Computed properties of Cu2AlInSeSTe2 (P1)

Cu2AlInSeSTe2 was derived from CuAlSTe (I212121) by replacing 50% of the S by Se in an ordered pattern, then replacing 50% of the Al by In in an ordered pattern.

Our DFT code relaxed the cell in r2SCAN, with our DFT code's soft PAW datasets, plane waves to 500 eV, Gaussian smearing of 0.02 eV. A copy was also relaxed with the hybrid HSE06 (our DFT code) and PBEsol (our DFT code).

Computing times, on virtual CPUs of a shared AMD EPYC server
Method | k-points | One run
r2SCAN (our DFT code) | 6×6×6 | 4.2 min on 1 CPU
r2SCAN (VASP) | 6×6×6 | not given
PBEsol (our DFT code) | 6×6×6 | 2.6 min on 1 CPU
r2SCAN+D4 (VASP) | 6×6×6 | not given
mTASK (VASP) | 6×6×6 | not given
HSE06 (our DFT code) | 3×3×3 | 2.1 min on 1 CPU
PBE0 (VASP) | 3×3×3 | not given
One run is the wall time to compute the 8-atom cell from scratch, at fixed geometry with those k-points, plus any analysis of its bands, orbitals and charges, which differs between methods. Semilocal runs correct the energies, forces and stresses of HSE06 (our DFT code) and PBE0 (VASP) for a coarse k-mesh, and a single run's time leaves them out.

Spin-orbit coupling is left out of the properties listed below, though the crystal holds Te. The formation energy's elemental references include the S8 molecule. The HSE06 k-mesh is coarse, which can put its gap about 0.05 eV off. A review of the runs doubts the band gap from mTASK (VASP), as the run may have ended in a false, metastable or unconverged electronic or spin state.

The crystal is triclinic, P1 (No. 1), with a = 5.849 Å, b = 5.880 Å, c = 7.116 Å, α = 114.1°, β = 114.1°, γ = 90.2°. Its sites are In (0.859, 0.621, 0.234); Al (0.627, 0.881, 0.775); Se (0.001, 0.227, 0.987); S (0.489, 0.760, 0.988); Cu (0.366, 0.090, 0.210), (0.154, 0.410, 0.779); Te (0.737, 0.480, 0.513), (0.268, 0.030, 0.512).

Method | Band gap (eV) | Formation energy (eV/atom) | Volume per atom (Å³) | Bulk modulus (GPa)
r2SCAN | 0.70 | −0.526 | 24.96 | n/a
HSE06 | 1.40 | −0.577 | 25.28 | n/a
PBEsol | 0.31 | −0.385 | 24.40 | 62

In r2SCAN the gap is direct; the valence edge is mainly Cu d and Te p. PBE0 typically makes a semiconductor's gap 0.5 eV too wide. The hybrid PBE0 in the program VASP disagrees on the band gap, giving 2.01 eV.

At 0 K, r2SCAN finds no imaginary vibration at the zone centre. Its r2SCAN energy of mixing from Cu2Al2SeSTe2 and Cu2In2SeSTe2 in the C2 structure is +3 meV/atom.